Relaxed structures: HgS

The amount of Cd in HgS was varied, by putting it in place of one Hg atom in cells of 24 and 12 atoms. In each cell the atoms and the lattice relaxed.

Cd substituting for Hg in HgS (P3221), 8.33% Cd, relaxed in HSE06+D3 (VASP):
24
Lattice="4.3415 -7.1299 0.1716 4.3415 7.1299 -0.1716 0 -0.2275 9.5984" pbc="T T T"
S 4.463 3.485 1.533
S 2.287 -0.038 1.6
S 6.625 -0.038 1.6
S 4.463 -3.561 1.666
Hg 5.887 4.483 3.139
Hg 3.783 0.892 3.185
Hg 8.095 0.873 3.212
Hg 5.989 -2.722 3.269
S 5.314 1.641 4.829
S 7.508 -1.931 4.9
S 5.255 -5.443 4.995
S 3.067 -1.859 4.957
Hg 3.418 3.425 6.339
Cd 1.506 -0.152 6.399
Hg 5.583 -0.152 6.399
Hg 3.418 -3.729 6.459
S 3.067 1.556 7.841
S 5.255 5.139 7.803
S 7.508 1.628 7.898
S 5.314 -1.944 7.969
Hg 5.989 2.418 9.529
Hg 3.783 -1.195 9.613
Hg 8.095 -1.176 9.586
Hg 5.887 -4.787 9.659

Cd substituting for Hg in HgS (P3221), 8.33% Cd, relaxed in rev-vdW-DF2 (VASP):
24
Lattice="4.2166 -7.1163 0.1191 4.2166 7.1163 -0.1191 0 -0.1572 9.5537" pbc="T T T"
S 4.199 3.494 1.534
S 2.075 -0.026 1.592
S 6.306 -0.026 1.592
S 4.199 -3.546 1.65
Hg 5.676 4.568 3.125
Hg 5.754 -2.583 3.231
Hg 3.587 1.006 3.179
Hg 7.819 0.972 3.189
S 7.378 -1.814 4.848
S 5.244 1.739 4.787
S 5.224 -5.349 4.891
S 3.085 -1.773 4.872
Hg 3.383 3.459 6.328
Hg 3.383 -3.669 6.411
Cd 1.501 -0.105 6.369
Hg 5.482 -0.105 6.369
S 5.224 5.139 7.847
S 3.085 1.563 7.866
S 7.378 1.605 7.89
S 5.244 -1.949 7.951
Hg 7.819 -1.182 9.549
Hg 5.754 2.373 9.507
Hg 5.676 -4.777 9.614
Hg 3.587 -1.216 9.559

Cd substituting for Hg in HgS (P3221), 8.33% Cd, relaxed in r2SCAN+D3(BJ) (VASP):
24
Lattice="4.2199 -7.0762 0.1402 4.2199 7.0762 -0.1402 0 -0.1845 9.5545" pbc="T T T"
S 4.25 3.462 1.524
S 2.121 -0.031 1.592
S 6.353 -0.031 1.592
S 4.25 -3.523 1.66
Hg 5.7 4.496 3.117
Hg 5.786 -2.617 3.248
Hg 7.845 0.926 3.187
Hg 3.615 0.95 3.179
S 5.222 1.684 4.789
S 5.198 -5.353 4.911
S 3.051 -1.801 4.891
S 7.366 -1.847 4.863
Hg 3.344 3.425 6.323
Hg 3.344 -3.671 6.417
Cd 1.48 -0.123 6.37
Hg 5.449 -0.123 6.37
S 3.051 1.555 7.848
S 5.198 5.107 7.829
S 5.222 -1.93 7.95
S 7.366 1.601 7.876
Hg 5.786 2.371 9.492
Hg 5.7 -4.742 9.622
Hg 3.615 -1.197 9.561
Hg 7.845 -1.172 9.552

Cd substituting for Hg in HgS (P3221), 16.7% Cd, relaxed in HSE06+D3 (VASP):
12
Lattice="2.1721 -3.5632 0.101 2.1721 3.5632 -0.101 0 -0.5368 19.2694" pbc="T T T"
Hg 3.747 -0.83 0.031
S 2.273 0.123 1.62
Hg 1.592 -2.567 3.334
S 3.096 -1.833 4.996
Cd 1.657 -0.179 6.423
S 3.096 1.476 7.85
Hg 1.592 2.209 9.513
S 2.273 -0.481 11.226
Hg 3.747 0.472 12.815
S 3.121 -2.296 14.52
Hg 1.093 -0.447 16.058
S 3.121 1.401 17.595

Cd substituting for Hg in HgS (P3221), 16.7% Cd, relaxed in rev-vdW-DF2 (VASP):
12
Lattice="2.1066 -3.548 0.0764 2.1066 3.548 -0.0764 0 -0.4039 19.1554" pbc="T T T"
Hg 3.581 -0.945 0.022
S 2.072 0.109 1.6
Hg 1.492 -2.462 3.271
S 3.086 -1.728 4.921
Cd 1.557 -0.135 6.385
S 3.086 1.459 7.849
Hg 1.492 2.193 9.499
S 2.072 -0.378 11.17
Hg 3.581 0.676 12.748
S 3.136 -2.097 14.407
Hg 1.204 -0.337 15.963
S 3.136 1.424 17.519

Cd substituting for Hg in HgS (P3221), 16.7% Cd, relaxed in r2SCAN+D3(BJ) (VASP):
12
Lattice="2.1056 -3.5291 0.0888 2.1056 3.5291 -0.0888 0 -0.4682 19.1819" pbc="T T T"
Hg 3.6 -0.879 0.027
S 2.115 0.125 1.609
Hg 1.515 -2.474 3.294
S 3.065 -1.744 4.945
Cd 1.549 -0.156 6.394
S 3.065 1.432 7.843
Hg 1.515 2.162 9.494
S 2.115 -0.437 11.179
Hg 3.6 0.567 12.761
S 3.1 -2.179 14.435
Hg 1.14 -0.39 15.985
S 3.1 1.399 17.535
